Computed properties of Y4N2Te3 (C2/m)

The starting structure is a calculated one from the Open Quantum Materials Database.

Structure relaxed by r2SCAN in the program VASP. Also run on that structure: the hybrid HSE06 (VASP). Relaxed separately: PBEsol (Quantum ESPRESSO) and the machine-learned potential PET-MAD-S 1.6.

Computing times, on virtual CPUs of a shared Intel Xeon server
Method | k-points | One run
r2SCAN (VASP) | 7×7×7 | not given
r2SCAN (GPAW) | 7×7×7 | 41 min on 8 CPUs
PBEsol (Quantum ESPRESSO) | 7×7×7 | not given
HSE06 (VASP) | 4×4×4 | not given
HSEsol (VASP) | 4×4×4 | not given
PET-MAD-S 1.6 | n/a | under 1 s on 1 CPU
One run is the wall time to compute the 9-atom cell from scratch, at fixed geometry with those k-points, plus any analysis of its bands, orbitals and charges, which differs between methods.

Spin-orbit coupling is left out of the properties listed below, though the crystal holds Te.

Band gap (eV): r2SCAN gives 1.24, HSE06 gives 1.60, PBEsol gives 0.56
Formation energy (eV/atom): r2SCAN gives −1.820, PBEsol gives −1.592, PET-MAD-S 1.6 gives −1.827
Volume per atom (Å³): r2SCAN gives 26.33, PBEsol gives 24.99, PET-MAD-S 1.6 gives 26.28
Bulk modulus (GPa): PET-MAD-S 1.6 gives 56
Harmonic-mean electron mass (m_e): r2SCAN gives 0.564, PBEsol gives 0.456
Harmonic-mean hole mass (m_e): r2SCAN gives 0.34, PBEsol gives 0.26
Highest TO phonon at Γ (cm⁻¹): PBEsol gives 627, PET-MAD-S 1.6 gives 628

In r2SCAN the gap is indirect; the valence edge is mainly Te p; the conduction edge is mainly Y d. HLE16 in the program VASP disagrees on the harmonic-mean electron mass, giving 1.109 m_e.

At 0 K, PBEsol finds no imaginary vibration at the zone centre.

The crystal is monoclinic (C2/m). Its primitive cell in extended XYZ format, in Å:
9
Lattice="0 -4.0989 0 -7.0113 2.0495 0.0111 -0.2764 2.0495 -8.2458" pbc="T T T"
N -0.513 -2.049 -3.015
N -6.774 2.049 -5.219
Y -0.993 -2.049 -5.174
Y -6.295 2.049 -3.061
Y -1.863 -2.049 -1.342
Y -5.425 2.049 -6.893
Te 0 0 0
Te -3.291 0 -6.272
Te -3.997 0 -1.963